Relaxed structures: LiO8

In LiO8, every O atom was replaced by S or Se. Each began in the structure of LiO8, and the atoms and the lattice relaxed within its symmetry.

LiO8 (C2), relaxed in AM05 (VASP):
{"group": "C2", "cell": {"a": 7.733, "b": 6.21, "c": 5.032, "beta": 126.59}, "sites": [["Li", "2a", 0, 0.005, 0], ["O", "4c", 0.0564, 0.5057, 0.6517], ["O", "4c", 0.0642, 0.9903, 0.6545], ["O", "4c", 0.1435, 0.2712, 0.3493], ["O", "4c", 0.2401, 0.7636, 0.3426]]}

LiO8 (C2), relaxed in HSE06 (our DFT code) (doubtful: it relaxed to a cell whose proportions differ from the given one's by over 8%):
{"group": "C2", "cell": {"a": 7.585, "b": 6.42, "c": 4.922, "beta": 126.03}, "sites": [["Li", "2a", 0, 0.0071, 0], ["O", "4c", 0.0544, 0.4975, 0.6495], ["O", "4c", 0.0634, 0.9915, 0.6532], ["O", "4c", 0.1402, 0.2734, 0.3525], ["O", "4c", 0.2471, 0.7674, 0.3425]]}

LiO8 (C2), relaxed in HSE12s (our DFT code) (doubtful: it relaxed to a cell whose proportions differ from the given one's by over 8%):
{"group": "C2", "cell": {"a": 7.557, "b": 6.368, "c": 4.912, "beta": 126.67}, "sites": [["Li", "2a", 0, 0.0057, 0], ["O", "4c", 0.055, 0.4996, 0.6494], ["O", "4c", 0.0642, 0.9892, 0.6525], ["O", "4c", 0.1351, 0.2739, 0.3528], ["O", "4c", 0.2499, 0.2676, 0.658]]}

LiS8 (C2), unstable to distortion according to a learned potential, relaxed in PBEsol (our DFT code):
{"group": "C2", "cell": {"a": 10.166, "b": 7.227, "c": 6.204, "beta": 125.99}, "sites": [["Li", "2a", 0, 0, 0], ["S", "4c", 0.0603, 0.4784, 0.428], ["S", "4c", 0.0845, 0.0181, 0.4751], ["S", "4c", 0.1373, 0.7176, 0.9581], ["S", "4c", 0.2293, 0.2527, 0.1636]]}

LiS8 (C2), unstable to distortion according to a learned potential, relaxed in AM05 (VASP):
{"group": "C2", "cell": {"a": 10.365, "b": 7.469, "c": 6.295, "beta": 126.44}, "sites": [["Li", "2a", 0, 0.9963, 0], ["S", "4c", 0.0564, 0.4854, 0.4253], ["S", "4c", 0.0833, 0.0139, 0.4771], ["S", "4c", 0.1339, 0.7165, 0.9459], ["S", "4c", 0.2349, 0.2527, 0.1706]]}

LiS8 (C2), unstable to distortion according to a learned potential, relaxed in SCAN+rVV10 (VASP):
{"group": "C2", "cell": {"a": 10.261, "b": 7.275, "c": 6.211, "beta": 125.55}, "sites": [["Li", "2a", 0, 0.0023, 0], ["S", "4c", 0.0591, 0.4803, 0.4283], ["S", "4c", 0.0815, 0.0151, 0.4716], ["S", "4c", 0.1412, 0.7196, 0.9638], ["S", "4c", 0.2286, 0.2505, 0.1595]]}

LiSe8 (C2), relaxed in PBEsol (our DFT code):
{"group": "C2", "cell": {"a": 11.398, "b": 7.975, "c": 5.268, "beta": 103.95}, "sites": [["Li", "2a", 0, 0.8625, 0], ["Se", "4c", 0.0045, 0.5017, 0.737], ["Se", "4c", 0.085, 0.039, 0.4111], ["Se", "4c", 0.1817, 0.6911, 0.9139], ["Se", "4c", 0.2448, 0.8036, 0.5646]]}

LiSe8 (C2), relaxed in HSE06 (our DFT code):
{"group": "C2", "cell": {"a": 12.26, "b": 7.991, "c": 5.536, "beta": 104.68}, "sites": [["Li", "2a", 0, 0.902, 0], ["Se", "4c", 0.0079, 0.4916, 0.7056], ["Se", "4c", 0.0874, 0.0349, 0.4302], ["Se", "4c", 0.1613, 0.6948, 0.895], ["Se", "4c", 0.2215, 0.7944, 0.5663]]}

LiSe8 (C2), relaxed in HSE12s (our DFT code):
{"group": "C2", "cell": {"a": 12.37, "b": 7.925, "c": 5.52, "beta": 105.23}, "sites": [["Li", "2a", 0, 0.9008, 0], ["Se", "4c", 0.009, 0.4898, 0.7065], ["Se", "4c", 0.0879, 0.0354, 0.4309], ["Se", "4c", 0.1603, 0.694, 0.8958], ["Se", "4c", 0.2183, 0.797, 0.5668]]}
